Computed properties of Na2SnCl4F2 (C2/m)

This crystal was modelled from Na2TiF6 (P-31m) by replacing Ti by Sn, then replacing 66.7% of the F by Cl in an ordered pattern.

Method
The geometry is from r2SCAN (500 eV cutoff) under symmetry constraints. Values from the hybrid HSE06 and PBEsol follow a separate relaxation.

Computing times, on virtual CPUs of a shared AMD EPYC server
Method | k-points | One run
r2SCAN | 5×5×5 | 52 s on 1 CPU
PBEsol | 5×5×5 | 32 s on 1 CPU
r2SCAN+D3(BJ)-ATM | 5×5×5 | 23 s on 1 CPU
RS-DDH | 3×3×3 | 44 s on 1 CPU
HSE06 | 3×3×3 | 30 s on 1 CPU
One run is the wall time to compute the 9-atom cell from scratch, at fixed geometry with those k-points, plus any analysis of its bands, orbitals and charges, which differs between methods. One run of RS-DDH leaves out the run for its permittivity. Semilocal runs correct the energies, forces and stresses of HSE06 for a coarse k-mesh, and a single run's time leaves them out.

The cell's proportions changed by 27% as it relaxed. A machine-learned potential finds that this structure, once disturbed, distorts and gains at least 50 meV per atom. The HSE06 k-mesh is coarse, which can put its gap about 0.05 eV off.

Structure
The crystal is monoclinic (C2/m). Its primitive cell in POSCAR format:
Na2SnCl4F2
1.0
6.6073 -0.469 -0.3303
-3.7098 5.4876 -0.3303
-0.2834 -0.4909 5.6129
Cl F Na Sn
4 2 2 1
Direct
0.3179 0.0272 0.2922
0.6821 0.9728 0.7078
0.0272 0.3179 0.2922
0.9728 0.6821 0.7078
0.7106 0.7106 0.2305
0.2894 0.2894 0.7695
0.3628 0.6372 0
0.6372 0.3628 0
0 0 0.5

Properties
Property | r2SCAN | HSE06 | PBEsol
Band gap (eV) | 3.18 | 4.14 | 2.49
Formation energy (eV/atom) | −1.994 | −1.856 | −1.794
Volume per atom (Å³) | 21.28 | 22.12 | 21.35
Mean static permittivity | 6.3 | n/a | 6.9
Harmonic-mean electron mass (m_e) | 0.651 | 0.594 | 0.598
Long-wavelength refractive index | 1.61 | n/a | 1.66

In r2SCAN the gap is indirect; the valence edge is mainly Cl p. The hybrid RS-DDH in a DFT program disagrees on the band gap, giving 5.84 eV.

Stability
At 0 K, r2SCAN finds no imaginary vibration at the zone centre, though PBEsol finds a vibration that is very soft or unstable.